Relaxed structures: CSe

Hydrostatic pressure was applied to CSe. The atoms and the lattice relaxed at each pressure.

CSe (Pnma), relaxed in HSE06+D3 (VASP):
{"group": "Pnma", "cell": {"a": 8.404, "b": 7.029, "c": 4.473}, "sites": [["C", "4c", 0.062, 0.25, 0.6778], ["Se", "4c", 0.2029, 0.25, 0.4179]]}

CSe (Pnma), relaxed in r2SCAN+D3(BJ) (VASP):
{"group": "Pnma", "cell": {"a": 8.014, "b": 6.552, "c": 4.119}, "sites": [["C", "4c", 0.058, 0.25, 0.66], ["Se", "4c", 0.2093, 0.25, 0.3806]]}

CSe (Pnma), relaxed in r2SCAN+rVV10 (VASP):
{"group": "Pnma", "cell": {"a": 7.991, "b": 6.504, "c": 4.101}, "sites": [["C", "4c", 0.0563, 0.25, 0.6535], ["Se", "4c", 0.2091, 0.25, 0.3744]]}

CSe (Pnma), relaxed in PBEsol+D3(BJ) (SIESTA) (doubtful: it relaxed to a cell whose proportions differ from the given one's by over 8%):
{"group": "Pnma", "cell": {"a": 7.342, "b": 6.092, "c": 3.608}, "sites": [["C", "4c", 0.0426, 0.25, 0.6866], ["Se", "4c", 0.207, 0.25, 0.3444]]}

CSe (Pnma), at 1 GPa, relaxed in HSE06+D3 (VASP) (doubtful: two programs disagree under rev-vdW-DF2):
{"group": "Pnma", "cell": {"a": 7.983, "b": 6.533, "c": 4.098}, "sites": [["C", "4c", 0.0561, 0.25, 0.6713], ["Se", "4c", 0.2085, 0.25, 0.3965]]}

CSe (Pnma), at 1 GPa, relaxed in rev-vdW-DF2 (VASP) (doubtful: two programs disagree under rev-vdW-DF2):
{"group": "Pnma", "cell": {"a": 7.551, "b": 6.199, "c": 3.788}, "sites": [["C", "4c", 0.0506, 0.25, 0.6868], ["Se", "4c", 0.208, 0.25, 0.3692]]}

CSe (Pnma), at 1 GPa, relaxed in r2SCAN+rVV10 (VASP):
{"group": "Pnma", "cell": {"a": 7.71, "b": 6.227, "c": 3.91}, "sites": [["C", "4c", 0.0509, 0.25, 0.6651], ["Se", "4c", 0.2069, 0.25, 0.3672]]}
